Relaxed structures: InGa3S6

One point defect at a time was put into InGa3S6: In-on-Ga antisite (site 3 of 3); In interstitial. The perfect cell has 30 atoms. Its lattice was held, and the atoms relaxed.

A neutral In-on-Ga antisite (site 3 of 3) in InGa3S6 (R3), 30-atom cell, relaxed in PBE:
30
Lattice="-3.1634 -5.4792 0 -3.1634 5.4792 0 0 0 -17.0978" pbc="T T T"
Ga -3.163 -1.826 -16.67
S -4.132 0.12 -15.594
S -1.201 1.841 -15.594
S -4.157 3.519 -15.594
Ga 0 0 -14.536
Ga -3.163 1.826 -13.901
S -1.844 0.125 -12.827
S -5.296 1.534 -12.827
S -2.35 3.819 -12.827
In -3.163 -1.826 -11.845
Ga 0 0 -10.965
S -4.123 -3.518 -9.949
S -1.219 -1.812 -9.949
S -4.149 -0.15 -9.949
Ga -3.163 1.826 -8.902
Ga -3.163 -1.826 -8.25
S -2.334 0.174 -7.19
S -5.009 1.935 -7.19
S -2.147 3.371 -7.19
In 0 0 -6.167
Ga -3.163 1.826 -5.353
S -4.162 -3.747 -4.314
S -1.001 -1.731 -4.314
S -4.328 -0.001 -4.314
Ga -3.163 -1.826 -3.194
In 0 0 -2.513
S -2.28 -3.388 -1.403
S -4.957 -1.811 -1.403
S -2.253 -0.281 -1.403
In -3.163 1.826 -0.342

A neutral In interstitial in InGa3S6 (R3), 30-atom cell, spin-polarized, relaxed in PBE:
31
Lattice="-3.1634 -5.4792 0 -3.1634 5.4792 0 0 0 -17.0978" pbc="T T T"
Ga -3.163 -1.826 -16.473
S -4.121 0.143 -15.575
S -1.227 1.839 -15.575
S -4.142 3.497 -15.575
Ga 0 0 -14.581
Ga -3.163 1.826 -13.931
S -1.837 0.127 -12.884
S -5.298 1.527 -12.884
S -2.355 3.825 -12.884
In -3.163 -1.826 -12.039
Ga 0 0 -11.075
S -4.207 -3.534 -10.138
S -1.163 -1.877 -10.138
S -4.12 -0.068 -10.138
Ga -3.163 1.826 -8.955
Ga -3.163 -1.826 -8.757
S -2.289 0.057 -7.249
S -5.133 1.954 -7.249
S -2.068 3.468 -7.249
In 0 0 -6.008
In -3.163 -1.826 -5.645
Ga -3.163 1.826 -5.479
S -4.275 0.02 -4.172
S -1.043 1.767 -4.172
S -4.172 3.692 -4.172
Ga -3.163 -1.826 -2.593
Ga 0 0 -2.519
S -2.389 -3.603 -1.223
S -5.089 -1.608 -1.223
S -2.012 -0.268 -1.223
In -3.163 1.826 -0.388
